Relaxed structures: KZnP

In KZnP, one P atom in 8 was replaced by As or Te. All runs used one cell of 24 atoms, in which the atoms and the lattice relaxed.

KZnP (P63/mmc), relaxed in r2SCAN+rVV10 (our DFT code):
{"group": "P6_3/mmc", "cell": {"a": 4.05, "c": 10.027}, "sites": [["K", "2a", 0, 0, 0], ["P", "2c", "1/3", "2/3", 0.25], ["Zn", "2d", "1/3", "2/3", 0.75]]}

KZnP (P63/mmc), relaxed in ωB97X (VASP):
{"group": "P6_3/mmc", "cell": {"a": 4.072, "c": 10.19}, "sites": [["K", "2a", 0, 0, 0], ["P", "2d", "1/3", "2/3", 0.75], ["Zn", "2c", "1/3", "2/3", 0.25]]}

As substituting for P in KZnP (P63/mmc), 1 in 8, relaxed in r2SCAN (our DFT code):
{"group": "P-6m2", "cell": {"a": 8.159, "c": 10.163}, "sites": [["As", "1b", 0, 0, 0.5], ["K", "2h", "1/3", "2/3", 0.2482], ["K", "6n", 0.3339, 0.167, 0.2495], ["P", "1e", "2/3", "1/3", 0], ["P", "3j", 0.1667, 0.3333, 0], ["P", "3k", 0.5004, 0.0007, 0.5], ["Zn", "1a", 0, 0, 0], ["Zn", "1f", "2/3", "1/3", 0.5], ["Zn", "3j", 0.5, 0, 0], ["Zn", "3k", 0.1708, 0.3416, 0.5]]}

As substituting for P in KZnP (P63/mmc), 1 in 8, relaxed in PBEsol (our DFT code):
{"group": "P-6m2", "cell": {"a": 8.116, "c": 10.072}, "sites": [["As", "1b", 0, 0, 0.5], ["K", "2h", "1/3", "2/3", 0.2481], ["K", "6n", 0.334, 0.167, 0.2495], ["P", "1e", "2/3", "1/3", 0], ["P", "3j", 0.1667, 0.3333, 0], ["P", "3k", 0.5004, 0.0009, 0.5], ["Zn", "1a", 0, 0, 0], ["Zn", "1f", "2/3", "1/3", 0.5], ["Zn", "3j", 0.5, 0, 0], ["Zn", "3k", 0.1709, 0.3418, 0.5]]}

As substituting for P in KZnP (P63/mmc), 1 in 8, relaxed in r2SCAN+rVV10 (our DFT code):
{"group": "P-6m2", "cell": {"a": 8.136, "c": 10.038}, "sites": [["As", "1b", 0, 0, 0.5], ["K", "2h", "1/3", "2/3", 0.2483], ["K", "6n", 0.334, 0.167, 0.2495], ["P", "1e", "2/3", "1/3", 0], ["P", "3j", 0.1667, 0.3333, 0], ["P", "3k", 0.5004, 0.0007, 0.5], ["Zn", "1a", 0, 0, 0], ["Zn", "1f", "2/3", "1/3", 0.5], ["Zn", "3j", 0.5, 0, 0], ["Zn", "3k", 0.1707, 0.3415, 0.5]]}

As substituting for P in KZnP (P63/mmc), 1 in 8, relaxed in ωB97X (VASP):
{"group": "P-6m2", "cell": {"a": 8.18, "c": 10.205}, "sites": [["As", "1b", 0, 0, 0.5], ["K", "2h", "1/3", "2/3", 0.2481], ["K", "6n", 0.3342, 0.1671, 0.2493], ["P", "1e", "2/3", "1/3", 0], ["P", "3j", 0.1667, 0.3334, 0], ["P", "3k", 0.5003, 0.0006, 0.5], ["Zn", "1a", 0, 0, 0], ["Zn", "1f", "2/3", "1/3", 0.5], ["Zn", "3j", 0, 0.5, 0], ["Zn", "3k", 0.1706, 0.3412, 0.5]]}

As substituting for P in KZnP (P63/mmc), 1 in 8, relaxed in HSE06 (VASP):
{"group": "P-6m2", "cell": {"a": 8.216, "c": 10.235}, "sites": [["As", "1b", 0, 0, 0.5], ["K", "2h", "1/3", "2/3", 0.248], ["K", "6n", 0.3338, 0.1669, 0.2495], ["P", "1e", "2/3", "1/3", 0], ["P", "3j", 0.1667, 0.3334, 0], ["P", "3k", 0.5004, 0.0007, 0.5], ["Zn", "1a", 0, 0, 0], ["Zn", "1f", "2/3", "1/3", 0.5], ["Zn", "3j", 0.5, 0.0001, 0], ["Zn", "3k", 0.1707, 0.3414, 0.5]]}

Te substituting for P in KZnP (P63/mmc), 1 in 8, relaxed in r2SCAN (our DFT code):
{"group": "P-6m2", "cell": {"a": 8.237, "c": 10.304}, "sites": [["K", "2h", "1/3", "2/3", 0.2376], ["K", "6n", 0.3389, 0.1694, 0.2445], ["P", "1e", "2/3", "1/3", 0], ["P", "3j", 0.1664, 0.3329, 0], ["P", "3k", 0.5026, 0.0052, 0.5], ["Te", "1b", 0, 0, 0.5], ["Zn", "1a", 0, 0, 0], ["Zn", "1f", "2/3", "1/3", 0.5], ["Zn", "3j", 0.5001, 0.0002, 0], ["Zn", "3k", 0.1855, 0.3709, 0.5]]}

Te substituting for P in KZnP (P63/mmc), 1 in 8, relaxed in PBEsol (our DFT code):
{"group": "P-6m2", "cell": {"a": 8.215, "c": 10.184}, "sites": [["K", "2h", "1/3", "2/3", 0.2365], ["K", "6n", 0.3385, 0.1693, 0.2433], ["P", "1e", "2/3", "1/3", 0], ["P", "3j", 0.1665, 0.3329, 0], ["P", "3k", 0.5027, 0.0054, 0.5], ["Te", "1b", 0, 0, 0.5], ["Zn", "1a", 0, 0, 0], ["Zn", "1f", "2/3", "1/3", 0.5], ["Zn", "3j", 0.5001, 0.0003, 0], ["Zn", "3k", 0.1855, 0.371, 0.5]]}

Te substituting for P in KZnP (P63/mmc), 1 in 8, relaxed in r2SCAN+rVV10 (our DFT code):
{"group": "P-6m2", "cell": {"a": 8.197, "c": 10.181}, "sites": [["K", "2h", "1/3", "2/3", 0.238], ["K", "6n", 0.3391, 0.1695, 0.2442], ["P", "1e", "2/3", "1/3", 0], ["P", "3j", 0.1664, 0.3328, 0], ["P", "3k", 0.5027, 0.0053, 0.5], ["Te", "1b", 0, 0, 0.5], ["Zn", "1a", 0, 0, 0], ["Zn", "1f", "2/3", "1/3", 0.5], ["Zn", "3j", 0.5, 0.0001, 0], ["Zn", "3k", 0.185, 0.37, 0.5]]}

Te substituting for P in KZnP (P63/mmc), 1 in 8, relaxed in HSE06 (VASP):
{"group": "P-6m2", "cell": {"a": 8.276, "c": 10.406}, "sites": [["K", "2h", "1/3", "2/3", 0.2358], ["K", "6n", 0.339, 0.1695, 0.2428], ["P", "1e", "2/3", "1/3", 0], ["P", "3j", 0.1664, 0.3329, 0], ["P", "3k", 0.5027, 0.0053, 0.5], ["Te", "1b", 0, 0, 0.5], ["Zn", "1a", 0, 0, 0], ["Zn", "1f", "2/3", "1/3", 0.5], ["Zn", "3j", 0.5, 0.0001, 0], ["Zn", "3k", 0.1852, 0.3704, 0.5]]}
